Relaxed structures: Ta3Mo3N4

Films of Ta3Mo3N4 with (110) faces were cut to different thicknesses. Each has the bulk's composition, and bare surfaces. The in-plane lattice was held at the bulk's, and all atoms relaxed.

The (110) surface of Ta3Mo3N4 (P4mm), 4.3 Å film, relaxed in PBE:
20
Lattice="12.6534 0 0 0 4.3046 0 0 0 15.1523" pbc="T T F"
N 4.252 0 6.315
N 8.344 0 6.349
N 2.053 2.152 6.312
N 10.645 2.152 6.344
Ta 2.105 0 6.582
Ta 4.186 2.152 6.582
Ta 8.53 2.152 6.602
Mo 10.524 0 6.661
Mo 0.002 2.152 6.734
Mo 6.299 0 6.765
Mo 0.002 0 8.418
Mo 6.299 2.152 8.387
Mo 10.524 2.152 8.491
Ta 4.186 0 8.57
Ta 8.53 0 8.55
Ta 2.105 2.152 8.571
N 2.053 0 8.84
N 10.645 0 8.809
N 4.252 2.152 8.837
N 8.344 2.152 8.803

The (110) surface of Ta3Mo3N4 (P4mm), 6.5 Å film, relaxed in PBE:
30
Lattice="12.6534 0 0 0 4.3046 0 0 0 17.3046" pbc="T T F"
N 10.57 2.152 6.248
N 4.219 0 6.31
N 8.385 0 6.363
N 2.084 2.152 6.364
Ta 2.097 0 6.61
Mo 6.315 0 6.579
Mo 10.543 0 6.606
Ta 4.267 2.152 6.599
Ta 8.485 2.152 6.601
Mo 12.586 2.152 6.606
N 2.232 0 8.652
Ta 4.486 0 8.652
Ta 8.199 0 8.652
N 10.497 0 8.652
Mo 12.584 0 8.652
Ta 1.822 2.152 8.652
N 4.085 2.152 8.652
Mo 6.323 2.152 8.652
N 8.603 2.152 8.652
Mo 10.847 2.152 8.652
Ta 2.097 0 10.695
Mo 6.315 0 10.725
Mo 10.543 0 10.699
Ta 4.267 2.152 10.705
Ta 8.485 2.152 10.703
Mo 12.586 2.152 10.699
N 8.385 0 10.942
N 2.084 2.152 10.941
N 4.219 0 10.995
N 10.57 2.152 11.057

The (110) surface of Ta3Mo3N4 (P4mm), 8.6 Å film, relaxed in PBE:
40
Lattice="12.6534 0 0 0 4.3046 0 0 0 19.4568" pbc="T T F"
N 4.228 0 6.316
N 8.389 0 6.332
N 2.098 2.152 6.349
N 10.583 2.152 6.304
Ta 2.106 0 6.59
Mo 6.335 0 6.579
Ta 4.239 2.152 6.584
Ta 8.472 2.152 6.58
Mo 12.63 2.152 6.591
Mo 10.537 0 6.684
Mo 10.814 2.152 8.55
N 2.21 0 8.634
Ta 4.477 0 8.644
Mo 12.594 0 8.619
Ta 1.818 2.152 8.636
N 4.091 2.152 8.636
Mo 6.329 2.152 8.604
N 8.583 2.152 8.61
Ta 8.202 0 8.663
N 10.454 0 8.702
Ta 1.818 0 10.821
N 4.091 0 10.82
N 8.583 0 10.847
N 2.21 2.152 10.823
Ta 4.477 2.152 10.813
Ta 8.202 2.152 10.794
N 10.454 2.152 10.755
Mo 12.594 2.152 10.837
Mo 6.329 0 10.853
Mo 10.814 0 10.907
Mo 10.537 2.152 12.773
Ta 4.239 0 12.873
Ta 8.472 0 12.877
Mo 12.63 0 12.866
Ta 2.106 2.152 12.867
Mo 6.335 2.152 12.878
N 2.098 0 13.108
N 4.228 2.152 13.141
N 8.389 2.152 13.125
N 10.583 0 13.152
